Relaxed structures: BaPSe3

Films of BaPSe3 with (010) faces were cut to different thicknesses. Each has the bulk's composition, and bare surfaces. The in-plane lattice was held at the bulk's, and all atoms relaxed.

BaPSe3 (P21/c), relaxed in PBE (GPAW):
{"group": "P2_1/c", "cell": {"a": 7.143, "b": 8.129, "c": 12.496, "beta": 123.73}, "sites": [["Ba", "4e", 0.2937, 0.0979, 0.7525], ["P", "4e", 0.3904, 0.6076, 0.939], ["Se", "4e", 0.1688, 0.5124, 0.7416], ["Se", "4e", 0.2158, 0.6995, 0.0284], ["Se", "4e", 0.3671, 0.206, 0.0418]]}

The (010) surface of BaPSe3 (P21/c), 4.1 Å film, relaxed in PBE (GPAW):
10
Lattice="7.1433 -0.0011 0 -0.2024 10.3921 0 0 0 16.8778" pbc="T T F"
Se 3.992 7.438 6.713
P 3.927 9.64 6.847
Se 2.163 0.054 7.51
Ba 0.046 7.704 7.755
Se 5.832 0.248 7.942
Se 2.159 5.444 8.936
Ba 3.719 2.507 9.123
Se 5.633 5.249 9.368
P 0.456 4.445 10.031
Se 0.521 2.243 10.165

The (010) surface of BaPSe3 (P21/c), 8.1 Å film, relaxed in PBE (GPAW):
20
Lattice="7.1433 -0.0011 0 -0.2024 10.3921 0 0 0 20.9451" pbc="T T F"
Se 3.777 7.742 6.625
P 3.609 9.81 7.383
Ba -0.078 7.836 7.499
Se 5.693 4.849 8.108
Se 5.663 0.323 8.186
Se 2.057 5.512 8.755
Se 1.993 10.095 8.918
P 0.187 4.603 9.547
Ba 3.832 2.629 9.845
Se 0.43 2.514 10.232
Se 6.511 7.877 10.713
Ba 3.109 7.762 11.1
P 6.754 5.788 11.398
Se 4.948 0.296 12.027
Se 4.884 4.879 12.19
Se 1.248 5.542 12.837
Se 1.278 10.068 12.759
Ba 7.019 2.554 13.446
P 3.332 0.581 13.562
Se 3.164 2.649 14.32

The (010) surface of BaPSe3 (P21/c), 12.2 Å film, relaxed in PBE (GPAW):
30
Lattice="7.1433 -0.0011 0 -0.2024 10.3921 0 0 0 25.0123" pbc="T T F"
Se 3.906 7.644 6.508
P 3.755 9.736 7.196
Ba 0.023 7.773 7.431
Se 5.832 0.309 7.888
Se 5.812 4.774 8.063
Se 2.143 10.024 8.737
Se 2.131 5.478 8.848
P 0.249 4.551 9.576
Ba 3.907 2.557 9.694
Se 0.467 2.512 10.386
Se 6.479 7.897 10.642
Ba 3.104 7.843 11.235
P 6.691 5.806 11.347
Se 4.823 0.431 12.145
Se 4.812 4.899 12.093
Se 1.15 5.628 12.867
Se 1.139 10.096 12.92
P 3.221 0.61 13.665
Ba 6.777 2.646 13.777
Se 3.009 2.702 14.37
Se 3.937 7.707 14.626
Ba 0.234 7.754 15.319
P 3.719 9.746 15.436
Se 5.804 0.281 16.165
Se 5.816 4.828 16.276
Se 2.139 9.97 16.949
Se 2.159 5.506 17.124
Ba 3.696 2.577 17.581
P 0.284 4.541 17.816
Se 0.435 2.448 18.504

The (010) surface of BaPSe3 (P21/c), 16.3 Å film, relaxed in PBE (GPAW):
40
Lattice="7.1433 -0.0011 0 -0.2024 10.3921 0 0 0 29.0796" pbc="T T F"
Se 3.882 7.653 6.486
P 3.727 9.744 7.178
Ba -0.004 7.787 7.422
Se 5.806 0.325 7.856
Se 5.788 4.789 8.047
Se 2.128 10.025 8.733
Se 2.109 5.489 8.832
P 0.226 4.562 9.559
Ba 3.888 2.568 9.673
Se 0.446 2.516 10.35
Se 6.458 7.902 10.638
Ba 3.082 7.846 11.227
P 6.673 5.807 11.338
Se 4.795 0.455 12.146
Se 4.793 4.9 12.082
Se 1.131 5.627 12.854
Se 1.133 10.106 12.931
P 3.202 0.643 13.675
Ba 6.796 2.636 13.736
Se 2.995 2.684 14.476
Se 3.946 7.706 14.604
Ba 0.145 7.755 15.344
P 3.739 9.748 15.404
Se 5.808 0.285 16.148
Se 5.809 4.764 16.226
Se 2.146 9.936 16.933
Se 2.148 5.491 16.997
P 0.268 4.583 17.741
Ba 3.859 2.545 17.852
Se 0.482 2.489 18.442
Se 6.495 7.875 18.73
Ba 3.053 7.823 19.407
P 6.715 5.829 19.521
Se 4.832 4.902 20.247
Se 4.813 0.366 20.347
Se 1.153 5.602 21.032
Se 1.135 10.066 21.224
Ba 6.945 2.604 21.658
P 3.214 0.647 21.901
Se 3.059 2.738 22.594
